Relaxed structures: RuFeCl6

One point defect at a time was put into RuFeCl6: Fe interstitial; H interstitial. The perfect cell has 24 atoms. Its lattice was held, and the atoms relaxed.

RuFeCl6 (P-31m), spin-polarized, relaxed in rev-vdW-DF2 (VASP):
{"group": "P-31m", "cell": {"a": 6.008, "c": 5.814}, "sites": [["Cl", "6k", 0, 0.3105, 0.2452], ["Fe", "1b", 0, 0, 0.5], ["Ru", "1a", 0, 0, 0]]}

A neutral Fe interstitial in RuFeCl6 (P-31m), 24-atom cell, spin-polarized, relaxed in rev-vdW-DF2 (VASP):
{"group": "R32", "cell": {"a": 10.406, "c": 17.443}, "sites": [["Cl", "18f", 0.1024, 0.5602, 0.0877], ["Cl", "18f", 0.1038, 0.5614, 0.4162], ["Cl", "18f", 0.1051, 0.881, 0.0842], ["Fe", "3a", 0, 0, 0], ["Fe", "9d", 0, 0.6495, 0], ["Ru", "9e", 0, 0.6616, 0.5]]}

A neutral H interstitial in RuFeCl6 (P-31m), 24-atom cell, spin-polarized, relaxed in rev-vdW-DF2 (VASP):
25
Lattice="6.008 0 5.8143 -3.004 5.2031 5.8143 -3.004 -5.2031 5.8143" pbc="T T T"
Fe 0.143 -0.363 3.127
Cl -2.007 -3.679 4.402
Cl -1.858 -0.151 4.383
Cl 4.111 -0.05 4.44
Cl 0.929 1.452 4.424
Cl -2.107 3.467 4.48
Cl 1 -1.877 4.573
Ru -3 5.145 5.822
Ru -0.022 -0.156 5.856
H -2.852 -2.619 7.189
Cl -0.956 -1.778 7.315
Cl 1.808 -0.118 7.33
Cl -0.97 1.454 7.267
Fe -0.014 -0.053 8.875
Cl 0.927 -1.719 10.247
Cl -1.913 -0.125 10.262
Cl 0.931 1.56 10.274
Ru -0.02 -0.093 11.661
Cl 2.083 -3.44 12.959
Cl -0.937 -1.698 13.11
Cl -4.178 -0.095 13.131
Cl 1.837 -0.06 13.102
Cl -0.943 1.494 13.116
Cl 2.022 3.6 13.12
Fe -0.021 -0.098 14.662
